Computed properties of CdInPSe (R3m)

The starting structure is a calculated one, made by putting other elements into a structure from the Materials Project or the Crystallography Open Database and relaxing it with the learned potential PET-OMat.

How was it computed?
r2SCAN: meta-GGA DFT (VASP), gave the structure
HSE06: hybrid DFT (VASP), at the r2SCAN geometry

Computing times, on virtual CPUs of a shared Intel Xeon server
Method | k-points | One run
r2SCAN (VASP) | 8×8×8 | 3.5 min on 1 CPU
mBJ (VASP) | 8×8×8 | 94 s on 1 CPU
B3PW91 (VASP) | 5×5×5 | 5.5 min on 4 CPUs
HSE06 (VASP) | 5×5×5 | 6.7 min on 4 CPUs
One run is the wall time to compute the 4-atom cell from scratch, at fixed geometry with those k-points, plus any analysis of its bands, orbitals and charges, which differs between methods.

The formation energy's elemental references include orthorhombic P. A mobility here is the drift mobility that phonons alone allow, with no impurities, defects or alloy disorder; a Hall mobility can be 0.6 to 2 times that. It is from the Boltzmann equation at the r2SCAN geometry, with bands fitted to a separate HSE06 run and spin–orbit coupling added. The phonons and couplings are PBEsol's, as the program for them takes no meta-GGA. The phonons are adjusted to match the speeds of sound and zone-centre vibrations of r2SCAN (VASP), and PBEsol's permittivity is lowered by a rule tuned to measured ones. In tests with r2SCAN the mobility was 0.7 to 1.2 times the highest measured one for the purest crystals (Si, Ge, GaAs and InP). Across 33 crystals this ratio was typically 1.3, as it was with PBEsol, and between 0.8 and 5 in four cases out of five. A change of under about 10% can be numerical.

What does the calculation predict?
Band gap (eV): r2SCAN gives 0.94, HSE06 gives 1.33
Formation energy (eV/atom): r2SCAN gives −0.542
Volume per atom (Å³): r2SCAN gives 27.19
Electron mobility at 300 K (mean over directions), in cm²/(V s): r2SCAN gives 1857

In r2SCAN the gap is direct; the valence edge is mainly P p and Se p; the conduction edge is mainly In s and P s. GAM in the program VASP disagrees on the formation energy, giving −0.279 eV/atom. All-electron WC in the program FLEUR disagrees on the band gap, giving 0.35 eV.

What is known of its stability?
At 0 K, r2SCAN finds no imaginary vibration at the zone centre.

Where are the atoms?
Trigonal, R3m (No. 160, hexagonal axes), with a = 4.230 Å, c = 21.056 Å
P 3a (0, 0, 0.1211)
Se 3a (0, 0, 0.6166)
Cd 3a (0, 0, 0.0005)
In 3a (0, 0, 0.4905)